Relaxed structures: Cd4S2SeTe

Biaxial strain was applied to Cd4S2SeTe in the (001) plane. Positive strain is tensile. Indices refer to the conventional cell of the ordered crystal (Cm). The atoms and the rest of the lattice relaxed, so that the only stress is the imposed one.

Cd4S2SeTe (Cm), relaxed in MS2 (VASP):
{"group": "Cm", "cell": {"a": 15.912, "b": 4.321, "c": 7.45, "beta": 117.73}, "sites": [["Cd", "2a", 0.0148, 0, 0.3677], ["Cd", "2a", 0.2427, 0, 0.9068], ["Cd", "2a", 0.2511, 0.5, 0.4191], ["Cd", "2a", 0.493, 0, 0.8075], ["S", "2a", 0.196, 0, 0.5275], ["S", "2a", 0.4354, 0.5, 0.5988], ["Se", "2a", 0.1815, 0.5, 0.0149], ["Te", "2a", 0.4395, 0, 0.1118]]}

Cd4S2SeTe (Cm), -1% biaxial strain in the (001) plane, relaxed in r2SCAN (VASP):
{"group": "Cm", "cell": {"a": 15.797, "b": 4.292, "c": 7.513, "beta": 117.11}, "sites": [["Cd", "2a", 0.0153, 0, 0.3689], ["Cd", "2a", 0.2415, 0, 0.9037], ["Cd", "2a", 0.2515, 0.5, 0.4177], ["Cd", "2a", 0.4928, 0, 0.8065], ["S", "2a", 0.1966, 0, 0.5296], ["S", "2a", 0.4357, 0.5, 0.5988], ["Se", "2a", 0.1813, 0.5, 0.0175], ["Te", "2a", 0.4393, 0, 0.1112]]}

Cd4S2SeTe (Cm), -1% biaxial strain in the (001) plane, relaxed in PBEsol (GPAW):
{"group": "Cm", "cell": {"a": 15.615, "b": 4.238, "c": 7.426, "beta": 117.08}, "sites": [["Cd", "2a", 0.0153, 0, 0.3686], ["Cd", "2a", 0.2418, 0, 0.9039], ["Cd", "2a", 0.2514, 0.5, 0.4183], ["Cd", "2a", 0.4928, 0, 0.8061], ["S", "2a", 0.1964, 0, 0.5299], ["S", "2a", 0.4355, 0.5, 0.5982], ["Se", "2a", 0.1813, 0.5, 0.0182], ["Te", "2a", 0.4394, 0, 0.1108]]}

Cd4S2SeTe (Cm), -2% biaxial strain in the (001) plane, relaxed in r2SCAN (VASP):
{"group": "Cm", "cell": {"a": 15.638, "b": 4.249, "c": 7.556, "beta": 116.46}, "sites": [["Cd", "2a", 0.0155, 0, 0.3682], ["Cd", "2a", 0.2412, 0, 0.902], ["Cd", "2a", 0.2516, 0.5, 0.4157], ["Cd", "2a", 0.4925, 0, 0.8067], ["S", "2a", 0.197, 0, 0.5321], ["S", "2a", 0.4359, 0.5, 0.5984], ["Se", "2a", 0.1811, 0.5, 0.0201], ["Te", "2a", 0.4392, 0, 0.1108]]}

Cd4S2SeTe (Cm), -2% biaxial strain in the (001) plane, relaxed in PBEsol (GPAW):
{"group": "Cm", "cell": {"a": 15.458, "b": 4.196, "c": 7.469, "beta": 116.44}, "sites": [["Cd", "2a", 0.0155, 0, 0.368], ["Cd", "2a", 0.2417, 0, 0.9026], ["Cd", "2a", 0.2513, 0.5, 0.4162], ["Cd", "2a", 0.4924, 0, 0.806], ["S", "2a", 0.1969, 0, 0.5326], ["S", "2a", 0.4356, 0.5, 0.5976], ["Se", "2a", 0.181, 0.5, 0.0206], ["Te", "2a", 0.4395, 0, 0.1104]]}

Cd4S2SeTe (Cm), -3% biaxial strain in the (001) plane, relaxed in r2SCAN (VASP):
{"group": "Cm", "cell": {"a": 15.478, "b": 4.206, "c": 7.597, "beta": 115.81}, "sites": [["Cd", "2a", 0.0157, 0, 0.3676], ["Cd", "2a", 0.2408, 0, 0.8999], ["Cd", "2a", 0.2518, 0.5, 0.4135], ["Cd", "2a", 0.4923, 0, 0.8072], ["S", "2a", 0.1974, 0, 0.5342], ["S", "2a", 0.4362, 0.5, 0.5983], ["Se", "2a", 0.1808, 0.5, 0.0225], ["Te", "2a", 0.4389, 0, 0.1107]]}

Cd4S2SeTe (Cm), -3% biaxial strain in the (001) plane, relaxed in PBEsol (GPAW):
{"group": "Cm", "cell": {"a": 15.3, "b": 4.153, "c": 7.512, "beta": 115.79}, "sites": [["Cd", "2a", 0.0156, 0, 0.3674], ["Cd", "2a", 0.2414, 0, 0.9005], ["Cd", "2a", 0.2515, 0.5, 0.4141], ["Cd", "2a", 0.4923, 0, 0.8064], ["S", "2a", 0.1973, 0, 0.5349], ["S", "2a", 0.4359, 0.5, 0.5974], ["Se", "2a", 0.1808, 0.5, 0.0231], ["Te", "2a", 0.4393, 0, 0.1102]]}

Cd4S2SeTe (Cm), -3% biaxial strain in the (001) plane, relaxed in MS2 (VASP):
{"group": "Cm", "cell": {"a": 15.434, "b": 4.191, "c": 7.583, "beta": 115.82}, "sites": [["Cd", "2a", 0.0158, 0, 0.3658], ["Cd", "2a", 0.2414, 0, 0.9014], ["Cd", "2a", 0.2517, 0.5, 0.4128], ["Cd", "2a", 0.4916, 0, 0.8078], ["S", "2a", 0.1977, 0, 0.5354], ["S", "2a", 0.4364, 0.5, 0.5974], ["Se", "2a", 0.1805, 0.5, 0.0227], ["Te", "2a", 0.439, 0, 0.1107]]}

Cd4S2SeTe (Cm), -3% biaxial strain in the (001) plane, other dimensions held, relaxed in r2SCAN (VASP):
{"group": "Cm", "cell": {"a": 15.478, "b": 4.206, "c": 7.42, "beta": 117.04}, "sites": [["Cd", "2a", 0.0186, 0, 0.3726], ["Cd", "2a", 0.2408, 0, 0.9038], ["Cd", "2a", 0.2514, 0.5, 0.413], ["Cd", "2a", 0.4894, 0, 0.8048], ["S", "2a", 0.1999, 0, 0.5331], ["S", "2a", 0.4357, 0.5, 0.5966], ["Se", "2a", 0.179, 0.5, 0.0163], ["Te", "2a", 0.4393, 0, 0.1139]]}

Cd4S2SeTe (Cm), -3% biaxial strain in the (001) plane, other dimensions held, relaxed in PBEsol (GPAW):
{"group": "Cm", "cell": {"a": 15.3, "b": 4.153, "c": 7.335, "beta": 117.01}, "sites": [["Cd", "2a", 0.0189, 0, 0.3723], ["Cd", "2a", 0.2412, 0, 0.9049], ["Cd", "2a", 0.2512, 0.5, 0.4135], ["Cd", "2a", 0.489, 0, 0.8036], ["S", "2a", 0.2002, 0, 0.5343], ["S", "2a", 0.4354, 0.5, 0.5952], ["Se", "2a", 0.1786, 0.5, 0.0168], ["Te", "2a", 0.4395, 0, 0.1135]]}
